Computed properties of FeNb2Te5S (Cm)

FeNb2Te5S was modelled from FeNb2S6 (C2/m) by replacing 83.3% of the S by Te in an ordered pattern.

Our DFT code relaxed the cell in rVV10, with our DFT code's soft PAW datasets, plane waves to 420 eV, Gaussian smearing of 0.1 eV.

Computing times, on virtual CPUs of a shared AMD EPYC server
Method | k-points | One run
rVV10 (our DFT code) | 10×10×10 | 3.1 min on 8 CPUs
HSE06 (our DFT code) | 5×5×5 | 3 min on 8 CPUs
HSE06 (VASP) | 5×5×5 | not given
PBEsol+DMFT (w2dynamics) | 10×10×10 | not given
One run is the wall time to compute the 9-atom cell from scratch, at fixed geometry with those k-points, plus any analysis of its bands, orbitals and charges, which differs between methods. DMFT's k-points and times are for primitive cells, which can have fewer atoms, and one run covers its bands and all the iterations of its loop.

A machine-learned potential finds that this structure, once disturbed, distorts and gains at least 30 meV per atom. The formation energy's elemental references include the S8 molecule. The density of states is a broadened average over interpolated bands, and can be 20% or more from the value at the Fermi level itself. Bulk FeNb2Te5S was computed with parallel spins. At its relaxed geometry under rVV10, the lower of two antiparallel starts ends about 20 meV per magnetic atom higher, and no other order was tried. The geometry comes from the rVV10 functional, which tends to make lattice constants too large, by up to about 3%.

data_FeNb2Te5S
_symmetry_space_group_name_H-M 'Cm'
_symmetry_Int_Tables_number 8
_cell_length_a 14.11
_cell_length_b 3.558
_cell_length_c 11.191
_cell_angle_alpha 90
_cell_angle_beta 121.01
_cell_angle_gamma 90
loop_
_atom_site_label
_atom_site_fract_x
_atom_site_fract_y
_atom_site_fract_z
Te1 0.0079 0 0.7585
Te2 0.0019 0 0.2228
Te3 0.7922 0 0.882
Te4 0.2199 0 0.129
Te5 0.648 0 0.5426
S1 0.3108 0 0.4657
Fe1 0.0017 0 0.9861
Nb1 0.6817 0 0.2981
Nb2 0.3361 0 0.7153

Formation energy (eV/atom): rVV10 gives −0.306
Spin moment per atom (μB): rVV10 gives 0.25
Volume per atom (Å³): rVV10 gives 26.75
Density of states within 0.4 eV of E_F (states/eV per atom): rVV10 gives 0.53

It has no band gap in rVV10, and the states at the Fermi level are mainly Fe d and Nb d. Dynamical mean-field theory (PBEsol+DMFT in w2dynamics; U = 6.6 eV and J = 0.82 eV on Fe d; U = 3 eV and J = 0.48 eV on Nb d; a static U of 3 eV on S p and 2 eV on Te p) describes the paramagnet at 600 K. Such results depend on U and J, and some true Mott insulators stay metals. The paramagnet is a metal whose carriers scatter strongly off the large moments of Fe, so no mass enhancement is given. It has unscreened d moments of up to 2.3 μB.